Relaxed structures: CeNi2

In CeNi2, one Ni atom in 16 was replaced by Mn, Ag or Pt. All runs used one cell of 24 atoms, in which the atoms and the lattice relaxed.

CeNi2 (Fd-3m), relaxed in r2SCAN:
{"group": "Fd-3m", "origin": 2, "cell": {"a": 7.119}, "sites": [["Ce", "8a", 0.125, 0.125, 0.125], ["Ni", "16d", 0, 0, 0.5]]}

CeNi2 (Fd-3m), relaxed in HSE12s:
{"group": "Fd-3m", "origin": 2, "cell": {"a": 7.074}, "sites": [["Ce", "8a", 0.125, 0.125, 0.125], ["Ni", "16d", 0, 0, 0.5]]}

Mn substituting for Ni in CeNi2 (Fd-3m), 1 in 16, relaxed in r2SCAN:
{"group": "R-3m", "cell": {"a": 9.985, "c": 12.511}, "sites": [["Ce", "6c", 0, 0, 0.1292], ["Ce", "18h", 0.0127, 0.5063, 0.1254], ["Mn", "3b", 0, 0, 0.5], ["Ni", "9d", 0, 0.5, 0.5], ["Ni", "18f", 0, 0.2494, 0], ["Ni", "18h", 0.0834, 0.1667, 0.6708]]}

Mn substituting for Ni in CeNi2 (Fd-3m), 1 in 16, relaxed in PBEsol:
{"group": "R-3m", "cell": {"a": 9.908, "c": 12.397}, "sites": [["Ce", "6c", 0, 0, 0.1285], ["Ce", "18h", 0.0113, 0.5056, 0.1257], ["Mn", "3b", 0, 0, 0.5], ["Ni", "9d", 0, 0.5, 0.5], ["Ni", "18f", 0, 0.2497, 0], ["Ni", "18h", 0.0832, 0.1665, 0.6705]]}

Mn substituting for Ni in CeNi2 (Fd-3m), 1 in 16, relaxed in HSE06:
{"group": "R-3m", "cell": {"a": 9.918, "c": 12.579}, "sites": [["Ce", "6c", 0, 0, 0.1316], ["Ce", "18h", 0.0264, 0.5132, 0.125], ["Mn", "3b", 0, 0, 0.5], ["Ni", "9d", 0, 0.5, 0.5], ["Ni", "18f", 0, 0.2487, 0], ["Ni", "18h", 0.0831, 0.1662, 0.6744]]}

Ag substituting for Ni in CeNi2 (Fd-3m), 1 in 16, relaxed in r2SCAN:
{"group": "R-3m", "cell": {"a": 10.16, "c": 12.447}, "sites": [["Ag", "3b", 0, 0, 0.5], ["Ce", "6c", 0, 0, 0.1197], ["Ce", "18h", 0.018, 0.509, 0.8746], ["Ni", "9d", 0, 0.5, 0.5], ["Ni", "18f", 0, 0.2506, 0], ["Ni", "18h", 0.0852, 0.1705, 0.6701]]}

Ag substituting for Ni in CeNi2 (Fd-3m), 1 in 16, relaxed in PBEsol:
{"group": "R-3m", "cell": {"a": 10.078, "c": 12.329}, "sites": [["Ag", "3b", 0, 0, 0.5], ["Ce", "6c", 0, 0, 0.1207], ["Ce", "18h", 0.0164, 0.5082, 0.8748], ["Ni", "9d", 0, 0.5, 0.5], ["Ni", "18f", 0, 0.2501, 0], ["Ni", "18h", 0.0852, 0.1704, 0.6699]]}

Ag substituting for Ni in CeNi2 (Fd-3m), 1 in 16, relaxed in HSE06:
{"group": "R-3m", "cell": {"a": 10.134, "c": 12.494}, "sites": [["Ag", "3b", 0, 0, 0.5], ["Ce", "6c", 0, 0, 0.1176], ["Ce", "18h", 0.039, 0.5195, 0.8696], ["Ni", "9d", 0, 0.5, 0.5], ["Ni", "18f", 0, 0.2536, 0], ["Ni", "18h", 0.0842, 0.1685, 0.6697]]}

Pt substituting for Ni in CeNi2 (Fd-3m), 1 in 16, relaxed in r2SCAN:
{"group": "R-3m", "cell": {"a": 10.109, "c": 12.464}, "sites": [["Ce", "6c", 0, 0, 0.1218], ["Ce", "18h", 0.0093, 0.5046, 0.8744], ["Ni", "9d", 0, 0.5, 0.5], ["Ni", "18f", 0, 0.2502, 0], ["Ni", "18h", 0.0842, 0.1684, 0.6701], ["Pt", "3b", 0, 0, 0.5]]}

Pt substituting for Ni in CeNi2 (Fd-3m), 1 in 16, relaxed in PBEsol:
{"group": "R-3m", "cell": {"a": 10.026, "c": 12.362}, "sites": [["Ce", "6c", 0, 0, 0.1222], ["Ce", "18h", 0.0087, 0.5043, 0.8743], ["Ni", "9d", 0, 0.5, 0.5], ["Ni", "18f", 0, 0.25, 0], ["Ni", "18h", 0.0843, 0.1685, 0.67], ["Pt", "3b", 0, 0, 0.5]]}

Pt substituting for Ni in CeNi2 (Fd-3m), 1 in 16, relaxed in HSE06:
{"group": "R-3m", "cell": {"a": 10.037, "c": 12.533}, "sites": [["Ce", "6c", 0, 0, 0.1203], ["Ce", "18h", 0.0265, 0.5132, 0.8707], ["Ni", "9d", 0, 0.5, 0.5], ["Ni", "18f", 0, 0.2525, 0], ["Ni", "18h", 0.0835, 0.167, 0.6685], ["Pt", "3b", 0, 0, 0.5]]}

Pt substituting for Ni in CeNi2 (Fd-3m), 1 in 16, relaxed in HSE12s:
{"group": "R-3m", "cell": {"a": 10.023, "c": 12.495}, "sites": [["Ce", "6c", 0, 0, 0.1175], ["Ce", "18h", 0.0284, 0.5142, 0.8697], ["Ni", "9d", 0, 0.5, 0.5], ["Ni", "18f", 0, 0.254, 0], ["Ni", "18h", 0.083, 0.166, 0.6684], ["Pt", "3b", 0, 0, 0.5]]}
